TiVW2N4 (Pmm2)

TiVW2N4 was modelled from TiNbW2N4 (Pmm2; itself made from WN by substitution) by replacing Nb by V.

Structure relaxed by r2SCAN in our DFT code. Relaxed separately: PBEsol (our DFT code).

Computing times, on virtual CPUs of a shared AMD EPYC server
Method | k-points | One run
r2SCAN (our DFT code) | 14×14×4 | 1.7 min on 1 CPU
PBEsol (our DFT code) | 14×14×4 | 72 s on 1 CPU
rSCAN (VASP) | 14×14×4 | not given
HSE06 (our DFT code) | 11×11×3 | 50 s on 4 CPUs
One run is the wall time to compute the 8-atom cell from scratch, at fixed geometry with those k-points, plus any analysis of its bands, orbitals and charges, which differs between methods.

The resistivity is only the part that phonons cause in a perfect, ordered crystal, by the Boltzmann equation with harmonic phonons and no thermal expansion. In tests, half of 74 compounds measured 1.1 to 2 times r2SCAN's value, or 1.2 to 2.1 times PBEsol's, in part from their defects. A quarter measured more, carbides often several times as much, and a few about a third less than was computed. Spin-orbit coupling is left out, and can matter with W: in tests with Ta, W, Re, Ir and Pt, leaving it out put the resistivity 4 to 36% low. The mean over directions is the inverse of the mean conductivity, and is near a polycrystal's value.

data_TiVW2N4
_symmetry_space_group_name_H-M 'Pmm2'
_symmetry_Int_Tables_number 25
_cell_length_a 2.774
_cell_length_b 2.841
_cell_length_c 9.79
_cell_angle_alpha 90
_cell_angle_beta 90
_cell_angle_gamma 90
loop_
_atom_site_label
_atom_site_fract_x
_atom_site_fract_y
_atom_site_fract_z
N1 0 0.5 0.0815
N2 0 0 0.3351
N3 0 0.5 0.5829
N4 0 0 0.8377
Ti1 0.5 0.5 0.2446
V1 0.5 0 0.0024
W1 0.5 0 0.4959
W2 0.5 0.5 0.7532

Method | Formation energy (eV/atom) | Volume per atom (Å³) | Resistivity from phonons at 300 K (mean over directions), in μΩ cm | Bulk modulus (GPa)
r2SCAN | −0.925 | 9.64 | 44.9 | n/a
PBEsol | −0.977 | 9.50 | 36.6 | 360

It has no band gap in r2SCAN, and the states at the Fermi level are mainly W d and V d. It has none in HSE06 either.

At 0 K, r2SCAN finds no imaginary vibration in a supercell of 400 atoms.